Relaxed structures: Al2CS

In Al2CS, one S atom in 7 was replaced by P, Cl or Br. All runs used one cell of 28 atoms, in which the atoms and the lattice relaxed.

P substituting for S in Al2CS (R3m), 1 in 7, relaxed in PBE (GPAW):
{"group": "R3", "cell": {"a": 9.167, "c": 18.219}, "sites": [["Al", "3a", 0, 0, 0.0915], ["Al", "3a", 0, 0, 0.5563], ["Al", "9b", 0.0466, 0.2318, 0.7579], ["Al", "9b", 0.0481, 0.2386, 0.2193], ["Al", "9b", 0.1416, 0.7123, 0.0912], ["Al", "9b", 0.1431, 0.7139, 0.553], ["C", "3a", 0, 0, 0.1974], ["C", "9b", 0.0476, 0.2393, 0.8647], ["C", "9b", 0.1414, 0.7139, 0.1967], ["P", "3a", 0, 0, 0.6905], ["S", "9b", 0.0448, 0.2363, 0.361], ["S", "9b", 0.1437, 0.7132, 0.6942]]}

Cl substituting for S in Al2CS (R3m), 1 in 7, spin-polarized, relaxed in PBE (GPAW):
{"group": "R3", "cell": {"a": 9.128, "c": 18.414}, "sites": [["Al", "3a", 0, 0, 0.335], ["Al", "3a", 0, 0, 0.8854], ["Al", "9b", 0.0482, 0.8096, 0.5451], ["Al", "9b", 0.0498, 0.8097, 0.0027], ["Al", "9b", 0.1281, 0.4102, 0.3325], ["Al", "9b", 0.1443, 0.4286, 0.8778], ["C", "3a", 0, 0, 0.2302], ["C", "9b", 0.0473, 0.8095, 0.8981], ["C", "9b", 0.1435, 0.4289, 0.2295], ["Cl", "3a", 0, 0, 0.7312], ["S", "9b", 0.0487, 0.8094, 0.402], ["S", "9b", 0.1439, 0.4271, 0.735]]}

Br substituting for S in Al2CS (R3m), 1 in 7, spin-polarized, relaxed in PBE (GPAW):
{"group": "R3", "cell": {"a": 9.153, "c": 18.506}, "sites": [["Al", "3a", 0, 0, 0.0942], ["Al", "3a", 0, 0, 0.5419], ["Al", "9b", 0.0498, 0.2382, 0.2178], ["Al", "9b", 0.0526, 0.2625, 0.7638], ["Al", "9b", 0.1412, 0.7153, 0.0923], ["Al", "9b", 0.1431, 0.7148, 0.5497], ["Br", "3a", 0, 0, 0.6922], ["C", "3a", 0, 0, 0.1988], ["C", "9b", 0.048, 0.2385, 0.8663], ["C", "9b", 0.1422, 0.7136, 0.1965], ["S", "9b", 0.0482, 0.2377, 0.3608], ["S", "9b", 0.1436, 0.7144, 0.6937]]}
